Crystal record: Cs2KMn2F7 (I4/mmm)

The starting structure is that of K3Ag2F7 (Ccce), with Ag replaced by Mn, and the K on one of its sites replaced by Cs.

VASP relaxed the atoms and the lattice in PBE+U, with PBE PAW potentials (F, K_sv, Mn_pv, Cs_sv), a 520 eV cutoff, Gaussian smearing of 0.05 eV, U = 3.9 eV on Mn d and 4×4×4 k-points along the computed cell's own vectors. r2SCAN was run once at that geometry, with no U, from the same starting spins. The spins are collinear and spin–orbit coupling is left out, so no moment has an orbital part. An atom's moment is the part within a sphere round it, so the atoms' moments needn't add up to the cell's. In a test, such moments on V to Ni lay typically 0.2 to 0.4 μB from measured ordered moments. In a test, a search of spin orders like the one below ended with antiparallel spins for three in four known antiferromagnets, and with parallel ones for seven in eight ferromagnets.

Computing times, on virtual CPUs of a shared Intel Xeon server
Method | k-points | Work | Runs | Total CPU time
PBE+U (VASP) | 4×4×4 | 1 cell of 24 atoms, relaxed | 6 | 12 h
r2SCAN (VASP) | 4×4×4 | 1 cell of 24 atoms, fixed geometry | 1 | 7 h
A total includes any relaxation, mostly from another method's geometry, and further runs for band edges, spin states, other properties or references, whose cells and meshes can differ.

The PBE+U formation energy is against the pure elements, each relaxed by the same method but with no U on Mn. It includes the fitted corrections of Wang et al. (2021) that the Materials Project uses: −0.462 eV for each F and −1.668 eV for each Mn. In a test on known compounds, such values lay typically 0.05 eV per atom from measured enthalpies, and over 0.18 in one case of ten. It doesn't show whether the crystal is stable against other compounds.

Property | Method and value
Net spin moment of the 24-atom cell | PBE+U gives 0.00 μB, r2SCAN gives 0.00 μB
Formation energy | PBE+U gives −3.009 eV/atom
Volume | PBE+U gives 18.42 Å³ per atom

In PBE+U the state given has antiparallel spins that cancel, and a gap at the computed k-points. Its spins started with sizes of 5 μB on Mn. The crystal was first relaxed from a start with parallel spins, and two other patterns of signs were then tried at that geometry. The lower lay 16 meV per atom of Mn below the first state, so it was relaxed in its turn and is the one given. The first had parallel spins, with a net moment of 20.00 μB for this cell. An order that wasn't tried may lie lower. The relaxation kept the symmetry of the atoms and their starting spins. Any distortions of under 0.02 Å were then averaged out. The crystal started in the space group Ccce and ended in I4/mmm. That change may belong to this one state at 0 K, and need not be seen in a sample.

The crystal is tetragonal (I4/mmm). Its 24-atom cell in JSON:
{"lattice_angstrom": [[3.07, -11.7272, 0.0], [3.07, 11.7272, 0.0], [0.0, 0.0, 6.14]], "species": ["F", "F", "F", "F", "F", "F", "F", "F", "F", "F", "F", "F", "F", "F", "K", "K", "Mn", "Mn", "Mn", "Mn", "Cs", "Cs", "Cs", "Cs"], "fractional": [[0.5, 0.5, 0.5], [0.0, 0.0, 0.0], [0.3185, 0.6815, 0.5], [0.6815, 0.3185, 0.5], [0.1815, 0.8185, 0.0], [0.8185, 0.1815, 0.0], [0.1621, 0.3379, 0.25], [0.8379, 0.6621, 0.25], [0.6621, 0.8379, 0.75], [0.3379, 0.1621, 0.75], [0.3379, 0.1621, 0.25], [0.6621, 0.8379, 0.25], [0.8379, 0.6621, 0.75], [0.1621, 0.3379, 0.75], [0.0, 0.0, 0.5], [0.5, 0.5, 0.0], [0.4099, 0.5901, 0.5], [0.5901, 0.4099, 0.5], [0.0901, 0.9099, 0.0], [0.9099, 0.0901, 0.0], [0.8162, 0.1838, 0.5], [0.1838, 0.8162, 0.5], [0.6838, 0.3162, 0.0], [0.3162, 0.6838, 0.0]]}

Spin moments in μB, in the same order of atoms:
PBE+U: 0.00 0.00 0.02 −0.02 0.02 −0.02 0.00 0.00 0.00 0.00 0.00 0.00 0.00 0.00 0.00 0.00 4.66 −4.66 4.66 −4.66 0.00 0.00 0.00 0.00
r2SCAN: 0.00 0.00 0.03 −0.03 0.03 −0.03 0.00 0.00 0.00 0.00 0.00 0.00 0.00 0.00 0.00 0.00 4.60 −4.60 4.60 −4.60 0.00 0.00 0.00 0.00